Tetragonal Li2Mg2BiAs from first principles

This crystal was derived from LiMgSb (P4/nmm; itself made from MgAgSb by substitution) by replacing Sb by As, then making a 1 + 1 superlattice of As and Bi (100) planes (on the ordered crystal's own axes).

Our DFT code relaxed the cell in PBEsol, with our DFT code's soft PAW datasets, plane waves to 420 eV, Gaussian smearing of 0.1 eV. That geometry also served for r2SCAN+rVV10 (our DFT code). A copy was also relaxed with the machine-learned potential PET-OMat-S.

Computing times, on virtual CPUs of a shared Intel Xeon (Granite Rapids) server
Method | k-points | One run
PBEsol (our DFT code) | 9×9×5 | 49 s on 1 CPU
r2SCAN+rVV10 (our DFT code) | 9×9×5 | 1.9 min on 1 CPU
HSE06 (VASP) | 5×5×3 | not given
PET-OMat-S | n/a | under 1 s on 1 CPU
One run is the wall time to compute the 6-atom cell from scratch, at fixed geometry with those k-points, plus any analysis of its bands, orbitals and charges, which differs between methods.

The density of states is a broadened average over interpolated bands, and can be 20% or more from the value at the Fermi level itself.

data_Li2Mg2BiAs
_symmetry_space_group_name_H-M 'P4mm'
_symmetry_Int_Tables_number 99
_cell_length_a 4.108
_cell_length_b 4.108
_cell_length_c 7.12
_cell_angle_alpha 90
_cell_angle_beta 90
_cell_angle_gamma 90
loop_
_atom_site_label
_atom_site_fract_x
_atom_site_fract_y
_atom_site_fract_z
Li1 0 0.5 0.978
Mg1 0.5 0.5 0.6656
Mg2 0 0 0.3752
Bi1 0.5 0.5 0.2552
As1 0 0 0.748

Formation energy (eV/atom): PBEsol gives −0.512, PET-OMat-S gives −0.486
Volume per atom (Å³): PBEsol gives 20.03, PET-OMat-S gives 20.59
Bulk modulus (GPa): PET-OMat-S gives 41
Density of states within 0.4 eV of E_F (states/eV per atom): PBEsol gives 0.17, r2SCAN+rVV10 gives 0.13

It has no band gap in PBEsol.

At 0 K, PET-OMat-S finds no imaginary vibration in a supercell of 24 atoms.